Relaxed structures: InGa3N2As2

In InGa3N2As2 at 3 GPa, every In atom was replaced by Sc or Sb. Each began in the structure of InGa3N2As2, and the atoms and the lattice relaxed at 3 GPa within its symmetry.

ScGa3N2As2 (Cm), at 3 GPa, relaxed in r2SCAN (VASP):
{"group": "Cm", "cell": {"a": 12.548, "b": 3.837, "c": 6.222, "beta": 117.2}, "sites": [["As", "2a", 0.1706, 0, 0.4839], ["As", "2a", 0.4692, 0.5, 0.6699], ["Ga", "2a", 0.0303, 0.5, 0.9187], ["Ga", "2a", 0.2502, 0, 0.9181], ["Ga", "2a", 0.2577, 0.5, 0.4099], ["N", "2a", 0.2205, 0.5, 0.0559], ["N", "2a", 0.4277, 0, 0.0857], ["Sc", "2a", 0.4338, 0.5, 0.2179]]}

ScGa3N2As2 (Cm), at 3 GPa, relaxed in PBEsol (VASP):
{"group": "Cm", "cell": {"a": 12.374, "b": 3.857, "c": 6.149, "beta": 116.5}, "sites": [["As", "2a", 0.1674, 0, 0.4826], ["As", "2a", 0.4711, 0.5, 0.6689], ["Ga", "2a", 0.0332, 0.5, 0.9211], ["Ga", "2a", 0.2501, 0, 0.9203], ["Ga", "2a", 0.258, 0.5, 0.4144], ["N", "2a", 0.222, 0.5, 0.0579], ["N", "2a", 0.4289, 0, 0.0869], ["Sc", "2a", 0.4293, 0.5, 0.2079]]}

SbGa3N2As2 (Cm), at 3 GPa, relaxed in r2SCAN (VASP):
{"group": "Cm", "cell": {"a": 12.866, "b": 4.002, "c": 6.108, "beta": 115.68}, "sites": [["As", "2a", 0.05, 0, 0.3584], ["As", "2a", 0.3092, 0.5, 0.4769], ["Ga", "2a", 0.2512, 0.5, 0.0342], ["Ga", "2a", 0.2535, 0, 0.6141], ["Ga", "2a", 0.4756, 0, 0.1139], ["N", "2a", 0.0712, 0.5, 0.9122], ["N", "2a", 0.3032, 0, 0.9625], ["Sb", "2a", 0.0261, 0, 0.7678]]}

SbGa3N2As2 (Cm), at 3 GPa, relaxed in PBEsol (VASP):
{"group": "Cm", "cell": {"a": 12.7, "b": 4.017, "c": 6.069, "beta": 115.25}, "sites": [["As", "2a", 0.1901, 0, 0.5203], ["As", "2a", 0.4504, 0.5, 0.6489], ["Ga", "2a", 0.0261, 0.5, 0.8881], ["Ga", "2a", 0.2459, 0.5, 0.3839], ["Ga", "2a", 0.2487, 0, 0.9651], ["N", "2a", 0.1992, 0.5, 0.0363], ["N", "2a", 0.4289, 0, 0.0867], ["Sb", "2a", 0.4708, 0.5, 0.2307]]}
